Computed properties of Cd2HgMg2S4Se (C2)

Cd2HgMg2S4Se was derived from Cd3Zn2S4Se (Imm2; itself made from CdS by substitution) by replacing Zn by Mg, then replacing 33.3% of the Cd by Hg in an ordered pattern, then rearranging the Hg and Cd atoms into a pattern of space group C2.

How was it computed?
The geometry is from r2SCAN (VASP, 450 eV cutoff) under symmetry constraints. Single-point runs followed with the hybrid HSE06 (VASP).

Computing times, on virtual CPUs of a shared Intel Xeon server
Method | k-points | One run
r2SCAN (VASP) | 5×5×5 | not given
r2SCAN (GPAW) | 5×5×5 | 22 min on 8 CPUs
MVS (VASP) | 5×5×5 | not given
HSE06 (VASP) | 3×3×3 | not given
One run is the wall time to compute the 20-atom cell from scratch, at fixed geometry with those k-points, plus any analysis of its bands, orbitals and charges, which differs between methods.

A machine-learned potential finds that this structure, once disturbed, distorts and gains at least 12 meV per atom. Spin-orbit coupling is left out of the properties listed below, though the crystal holds Hg. The formation energy's elemental references include the S8 molecule.

Where are the atoms?
data_Cd2HgMg2S4Se
_symmetry_space_group_name_H-M 'C2'
_symmetry_Int_Tables_number 5
_cell_length_a 6.672
_cell_length_b 19.251
_cell_length_c 6.668
_cell_angle_alpha 90
_cell_angle_beta 109.82
_cell_angle_gamma 90
loop_
_atom_site_label
_atom_site_fract_x
_atom_site_fract_y
_atom_site_fract_z
S1 0.2394 0.6984 0.2419
S2 0.2378 0.1023 0.2607
S3 0.2448 0.2925 0.2511
S4 0.2423 0.4994 0.2473
Mg1 0 0.0095 0
Mg2 0 0.5084 0.5
Mg3 0 0.6989 0.5
Mg4 0 0.1987 0
Se1 0.2424 0.9071 0.2485
Cd1 0 0.8972 0.5
Cd2 0 0.3976 0
Hg1 0 0.5978 0
Cd3 0 0.0983 0.5
Cd4 0 0.7978 0
Hg2 0 0.2964 0.5

What does the calculation predict?
Property | Method and value
Band gap (eV) | r2SCAN gives 0.15, HSE06 gives 0.54
Formation energy (eV/atom) | r2SCAN gives −0.904
Volume per atom (Å³) | r2SCAN gives 20.14

MVS in the program VASP disagrees on the band gap, giving 0.90 eV.

What is known of its stability?
At 0 K, the machine-learned potential PET-OMAD-S finds it unstable, with imaginary vibration at the zone centre (down to 75i cm⁻¹). In r2SCAN another ordering, of space group Imm2, lies 6 meV/atom lower.